Crystal record: Rb5MnGe8 (R-3m)

The starting structure is that of K5InPb8 (R-3m), with In replaced by Mn, Pb replaced by Ge, and K replaced by Rb.

VASP relaxed the atoms and the lattice in PBE, with PBE PAW potentials (Mn_pv, Ge_d, Rb_sv), a 520 eV cutoff, Gaussian smearing of 0.1 eV and 5×5×5 k-points along the computed cell's own vectors. The spins are collinear and spin–orbit coupling is left out, so no moment has an orbital part. An atom's moment is the part within a sphere round it, so the atoms' moments needn't add up to the cell's. In a test, such moments on V to Ni lay typically 0.2 to 0.4 μB from measured ordered moments. In a test, a search of spin orders like the one below ended with antiparallel spins for three in four known antiferromagnets, and with parallel ones for seven in eight ferromagnets.

Computing times, on virtual CPUs of a shared server
Method | k-points | Work | Runs | Total CPU time
PBE (VASP) | 5×5×5 | 1 cell of 14 atoms, relaxed | 7 | 17 h
A total includes any relaxation, mostly from another method's geometry, and further runs for band edges, spin states, other properties or references, whose cells and meshes can differ.

The PBE formation energy is against the pure elements, each relaxed by the same method, and has no fitted corrections. In a test on known compounds, such values lay typically 0.05 eV per atom from measured enthalpies, and over 0.18 in one case of ten. It doesn't show whether the crystal is stable against other compounds.

Net spin moment of the 14-atom cell: PBE gives 4.00 μB
Formation energy: PBE gives −0.091 eV/atom
Volume: PBE gives 33.63 Å³ per atom

In PBE the state given has parallel spins, and no gap or one of under 0.1 eV. Its spins started with sizes of 4 μB on Mn. The crystal was first relaxed from a start with parallel spins, and two other patterns of signs were then tried at that geometry. The first state is the one given. The nearest other had antiparallel spins that cancel, and lay 15 meV per atom of Mn above it. An order that wasn't tried may lie lower. The relaxation kept the symmetry of the atoms and their starting spins. Any distortions of under 0.02 Å were then averaged out.

The crystal is trigonal, R-3m (No. 166, hexagonal axes), with a = 6.884 Å, c = 34.415 Å. These and the sites are of the conventional cell, and the computed one has 14 atoms.

Element | Site | Position | Spin moment in PBE (μB)
Mn | 3a | 0, 0, 0 | 3.61
Ge | 18h | 0.1297, 0.2593, 0.0620 | −0.02
Ge | 6c | 0, 0, 0.1216 | 0.04
Rb | 6c | 0, 0, 0.3239 | 0.00
Rb | 3b | 0, 0, 1/2 | 0.00
Rb | 6c | 0, 0, 0.2214 | 0.00